Rb2PdBiAs (Amm2)

This crystal was derived from Cs2PdBiAs (Amm2; itself made from Cs2PdBi2 by substitution) by replacing Cs by Rb.

Method
We optimised the atoms and lattice with plane-wave PBE in VASP, keeping the symmetry. We then ran the hybrid HSE06@PBE (GPAW) and r2SCAN (GPAW) on the result.

Computing times, on virtual CPUs of a shared server
Method | k-points | One run
PBE (VASP) | 4×4×4 | not given
r2SCAN (GPAW) | 4×4×4 | 15 min on 6 CPUs
HSE06@PBE (GPAW) | 2×2×2 | 2 min on 4 CPUs
One run is the wall time to compute the 10-atom cell from scratch, at fixed geometry with those k-points, plus any analysis of its bands, orbitals and charges, which differs between methods.

Spin-orbit coupling is left out of the properties listed below, though the crystal holds Bi. In PBE, the conduction edge lies off the points of symmetry and was only roughly located, which at times puts the electron mass 10% or more off.

Structure
The crystal is orthorhombic (Amm2). Its primitive cell in fractional coordinates:
a, b, c = 6.58, 8.382, 8.382 Å; α, β, γ = 50.99°, 90°, 90°
As 0 0.271 0.9354
As 0 0.9354 0.271
Pd 0.7607 0 0
Pd 0.2393 0 0
Rb 0 0.4252 0.4252
Rb 0.5 0.6008 0.6008
Rb 0 0.7911 0.7911
Rb 0.5 0.1907 0.1907
Bi 0.5 0.1009 0.6849
Bi 0.5 0.6849 0.1009

Properties
Property | Method and value
Band gap (eV) | PBE gives 0.39, HSE06@PBE gives 0.92, r2SCAN gives 0.65
Formation energy (eV/atom) | PBE gives −0.431
Volume per atom (Å³) | PBE gives 35.93
Harmonic-mean electron mass (m_e) | PBE gives 0.200
Harmonic-mean hole mass (m_e) | PBE gives 0.74

In PBE the gap is indirect. Local-orbital LDA in the program SIESTA disagrees on the volume per atom, giving 31.58 Å³. The machine-learned potential SevenNet-l3i5 has no result, as it relaxes the crystal to another structure.